Relaxed structures: MgCuSTe

Hydrostatic pressure was applied to MgCuSTe. The atoms and the lattice relaxed at each pressure.

MgCuSTe (P4/mmm), unstable to distortion according to a learned potential, relaxed in r2SCAN (VASP):
{"group": "P4/mmm", "cell": {"a": 3.727, "c": 5.732}, "sites": [["Cu", "1a", 0, 0, 0], ["Mg", "1d", 0.5, 0.5, 0.5], ["S", "1b", 0, 0, 0.5], ["Te", "1c", 0.5, 0.5, 0]]}

MgCuSTe (P4/mmm), unstable to distortion according to a learned potential, relaxed in PBEsol (GPAW):
{"group": "P4/mmm", "cell": {"a": 3.705, "c": 5.639}, "sites": [["Cu", "1a", 0, 0, 0], ["Mg", "1d", 0.5, 0.5, 0.5], ["S", "1b", 0, 0, 0.5], ["Te", "1c", 0.5, 0.5, 0]]}

MgCuSTe (P4/mmm), unstable to distortion according to a learned potential, relaxed in PBEsol+D3(BJ) (Quantum ESPRESSO):
{"group": "P4/mmm", "cell": {"a": 3.674, "c": 5.503}, "sites": [["Cu", "1a", 0, 0, 0], ["Mg", "1d", 0.5, 0.5, 0.5], ["S", "1b", 0, 0, 0.5], ["Te", "1c", 0.5, 0.5, 0]]}

MgCuSTe (P4/mmm), unstable to distortion according to a learned potential, relaxed in SCAN (VASP):
{"group": "P4/mmm", "cell": {"a": 3.697, "c": 5.755}, "sites": [["Cu", "1a", 0, 0, 0], ["Mg", "1d", 0.5, 0.5, 0.5], ["S", "1b", 0, 0, 0.5], ["Te", "1c", 0.5, 0.5, 0]]}

MgCuSTe (P4/mmm), unstable to distortion according to a learned potential, relaxed in MS-B86bl (VASP):
{"group": "P4/mmm", "cell": {"a": 3.719, "c": 5.776}, "sites": [["Cu", "1a", 0, 0, 0], ["Mg", "1d", 0.5, 0.5, 0.5], ["S", "1b", 0, 0, 0.5], ["Te", "1c", 0.5, 0.5, 0]]}

MgCuSTe (P4/mmm), unstable to distortion according to a learned potential, relaxed in HSE06 (VASP):
{"group": "P4/mmm", "cell": {"a": 3.701, "c": 5.825}, "sites": [["Cu", "1a", 0, 0, 0], ["Mg", "1d", 0.5, 0.5, 0.5], ["S", "1b", 0, 0, 0.5], ["Te", "1c", 0.5, 0.5, 0]]}

MgCuSTe (P4/mmm), unstable to distortion according to a learned potential, relaxed in HSE12s (VASP):
{"group": "P4/mmm", "cell": {"a": 3.694, "c": 5.85}, "sites": [["Cu", "1a", 0, 0, 0], ["Mg", "1d", 0.5, 0.5, 0.5], ["S", "1b", 0, 0, 0.5], ["Te", "1c", 0.5, 0.5, 0]]}

MgCuSTe (P4/mmm), unstable to distortion according to a learned potential, relaxed in AM05 (SIESTA):
{"group": "P4/mmm", "cell": {"a": 3.749, "c": 5.622}, "sites": [["Cu", "1a", 0, 0, 0], ["Mg", "1d", 0.5, 0.5, 0.5], ["S", "1b", 0, 0, 0.5], ["Te", "1c", 0.5, 0.5, 0]]}

MgCuSTe (P4/mmm), at 1.5 GPa, relaxed in r2SCAN (VASP):
{"group": "P4/mmm", "cell": {"a": 3.71, "c": 5.664}, "sites": [["Cu", "1a", 0, 0, 0], ["Mg", "1d", 0.5, 0.5, 0.5], ["S", "1b", 0, 0, 0.5], ["Te", "1c", 0.5, 0.5, 0]]}

MgCuSTe (P4/mmm), at 1.5 GPa, relaxed in PBEsol (GPAW):
{"group": "P4/mmm", "cell": {"a": 3.687, "c": 5.581}, "sites": [["Cu", "1a", 0, 0, 0], ["Mg", "1d", 0.5, 0.5, 0.5], ["S", "1b", 0, 0, 0.5], ["Te", "1c", 0.5, 0.5, 0]]}

MgCuSTe (P4/mmm), at 1.5 GPa, relaxed in PBEsol+D3(BJ) (Quantum ESPRESSO):
{"group": "P4/mmm", "cell": {"a": 3.656, "c": 5.458}, "sites": [["Cu", "1a", 0, 0, 0], ["Mg", "1d", 0.5, 0.5, 0.5], ["S", "1b", 0, 0, 0.5], ["Te", "1c", 0.5, 0.5, 0]]}

MgCuSTe (P4/mmm), at 1.5 GPa, relaxed in SCAN (VASP):
{"group": "P4/mmm", "cell": {"a": 3.682, "c": 5.677}, "sites": [["Cu", "1a", 0, 0, 0], ["Mg", "1d", 0.5, 0.5, 0.5], ["S", "1b", 0, 0, 0.5], ["Te", "1c", 0.5, 0.5, 0]]}

MgCuSTe (P4/mmm), at 1.5 GPa, relaxed in MS-B86bl (VASP):
{"group": "P4/mmm", "cell": {"a": 3.703, "c": 5.706}, "sites": [["Cu", "1a", 0, 0, 0], ["Mg", "1d", 0.5, 0.5, 0.5], ["S", "1b", 0, 0, 0.5], ["Te", "1c", 0.5, 0.5, 0]]}

MgCuSTe (P4/mmm), at 1.5 GPa, relaxed in HSE06 (VASP):
{"group": "P4/mmm", "cell": {"a": 3.686, "c": 5.738}, "sites": [["Cu", "1a", 0, 0, 0], ["Mg", "1d", 0.5, 0.5, 0.5], ["S", "1b", 0, 0, 0.5], ["Te", "1c", 0.5, 0.5, 0]]}

MgCuSTe (P4/mmm), at 1.5 GPa, relaxed in AM05 (SIESTA):
{"group": "P4/mmm", "cell": {"a": 3.727, "c": 5.571}, "sites": [["Cu", "1a", 0, 0, 0], ["Mg", "1d", 0.5, 0.5, 0.5], ["S", "1b", 0, 0, 0.5], ["Te", "1c", 0.5, 0.5, 0]]}

MgCuSTe (P4/mmm), at 3 GPa, relaxed in r2SCAN (VASP):
{"group": "P4/mmm", "cell": {"a": 3.693, "c": 5.608}, "sites": [["Cu", "1a", 0, 0, 0], ["Mg", "1d", 0.5, 0.5, 0.5], ["S", "1b", 0, 0, 0.5], ["Te", "1c", 0.5, 0.5, 0]]}

MgCuSTe (P4/mmm), at 3 GPa, relaxed in PBEsol (GPAW):
{"group": "P4/mmm", "cell": {"a": 3.67, "c": 5.532}, "sites": [["Cu", "1a", 0, 0, 0], ["Mg", "1d", 0.5, 0.5, 0.5], ["S", "1b", 0, 0, 0.5], ["Te", "1c", 0.5, 0.5, 0]]}

MgCuSTe (P4/mmm), at 3 GPa, relaxed in PBEsol+D3(BJ) (Quantum ESPRESSO):
{"group": "P4/mmm", "cell": {"a": 3.641, "c": 5.417}, "sites": [["Cu", "1a", 0, 0, 0], ["Mg", "1d", 0.5, 0.5, 0.5], ["S", "1b", 0, 0, 0.5], ["Te", "1c", 0.5, 0.5, 0]]}

MgCuSTe (P4/mmm), at 3 GPa, relaxed in SCAN (VASP):
{"group": "P4/mmm", "cell": {"a": 3.668, "c": 5.606}, "sites": [["Cu", "1a", 0, 0, 0], ["Mg", "1d", 0.5, 0.5, 0.5], ["S", "1b", 0, 0, 0.5], ["Te", "1c", 0.5, 0.5, 0]]}

MgCuSTe (P4/mmm), at 3 GPa, relaxed in MS-B86bl (VASP):
{"group": "P4/mmm", "cell": {"a": 3.687, "c": 5.645}, "sites": [["Cu", "1a", 0, 0, 0], ["Mg", "1d", 0.5, 0.5, 0.5], ["S", "1b", 0, 0, 0.5], ["Te", "1c", 0.5, 0.5, 0]]}

MgCuSTe (P4/mmm), at 3 GPa, relaxed in HSE06 (VASP):
{"group": "P4/mmm", "cell": {"a": 3.671, "c": 5.67}, "sites": [["Cu", "1a", 0, 0, 0], ["Mg", "1d", 0.5, 0.5, 0.5], ["S", "1b", 0, 0, 0.5], ["Te", "1c", 0.5, 0.5, 0]]}

MgCuSTe (P4/mmm), at 3 GPa, relaxed in AM05 (SIESTA):
{"group": "P4/mmm", "cell": {"a": 3.707, "c": 5.522}, "sites": [["Cu", "1a", 0, 0, 0], ["Mg", "1d", 0.5, 0.5, 0.5], ["S", "1b", 0, 0, 0.5], ["Te", "1c", 0.5, 0.5, 0]]}

MgCuSTe (P4/mmm), at 4.5 GPa, relaxed in r2SCAN (VASP):
{"group": "P4/mmm", "cell": {"a": 3.677, "c": 5.561}, "sites": [["Cu", "1a", 0, 0, 0], ["Mg", "1d", 0.5, 0.5, 0.5], ["S", "1b", 0, 0, 0.5], ["Te", "1c", 0.5, 0.5, 0]]}

MgCuSTe (P4/mmm), at 4.5 GPa, relaxed in PBEsol (GPAW):
{"group": "P4/mmm", "cell": {"a": 3.654, "c": 5.488}, "sites": [["Cu", "1a", 0, 0, 0], ["Mg", "1d", 0.5, 0.5, 0.5], ["S", "1b", 0, 0, 0.5], ["Te", "1c", 0.5, 0.5, 0]]}

MgCuSTe (P4/mmm), at 4.5 GPa, relaxed in PBEsol+D3(BJ) (Quantum ESPRESSO):
{"group": "P4/mmm", "cell": {"a": 3.625, "c": 5.381}, "sites": [["Cu", "1a", 0, 0, 0], ["Mg", "1d", 0.5, 0.5, 0.5], ["S", "1b", 0, 0, 0.5], ["Te", "1c", 0.5, 0.5, 0]]}

MgCuSTe (P4/mmm), at 4.5 GPa, relaxed in SCAN (VASP):
{"group": "P4/mmm", "cell": {"a": 3.654, "c": 5.561}, "sites": [["Cu", "1a", 0, 0, 0], ["Mg", "1d", 0.5, 0.5, 0.5], ["S", "1b", 0, 0, 0.5], ["Te", "1c", 0.5, 0.5, 0]]}

MgCuSTe (P4/mmm), at 4.5 GPa, relaxed in MS-B86bl (VASP):
{"group": "P4/mmm", "cell": {"a": 3.671, "c": 5.589}, "sites": [["Cu", "1a", 0, 0, 0], ["Mg", "1d", 0.5, 0.5, 0.5], ["S", "1b", 0, 0, 0.5], ["Te", "1c", 0.5, 0.5, 0]]}

MgCuSTe (P4/mmm), at 4.5 GPa, relaxed in HSE06 (VASP):
{"group": "P4/mmm", "cell": {"a": 3.655, "c": 5.612}, "sites": [["Cu", "1a", 0, 0, 0], ["Mg", "1d", 0.5, 0.5, 0.5], ["S", "1b", 0, 0, 0.5], ["Te", "1c", 0.5, 0.5, 0]]}

MgCuSTe (P4/mmm), at 4.5 GPa, relaxed in HSE12s (VASP):
{"group": "P4/mmm", "cell": {"a": 3.647, "c": 5.64}, "sites": [["Cu", "1a", 0, 0, 0], ["Mg", "1d", 0.5, 0.5, 0.5], ["S", "1b", 0, 0, 0.5], ["Te", "1c", 0.5, 0.5, 0]]}

MgCuSTe (P4/mmm), at 4.5 GPa, relaxed in AM05 (SIESTA):
{"group": "P4/mmm", "cell": {"a": 3.688, "c": 5.482}, "sites": [["Cu", "1a", 0, 0, 0], ["Mg", "1d", 0.5, 0.5, 0.5], ["S", "1b", 0, 0, 0.5], ["Te", "1c", 0.5, 0.5, 0]]}
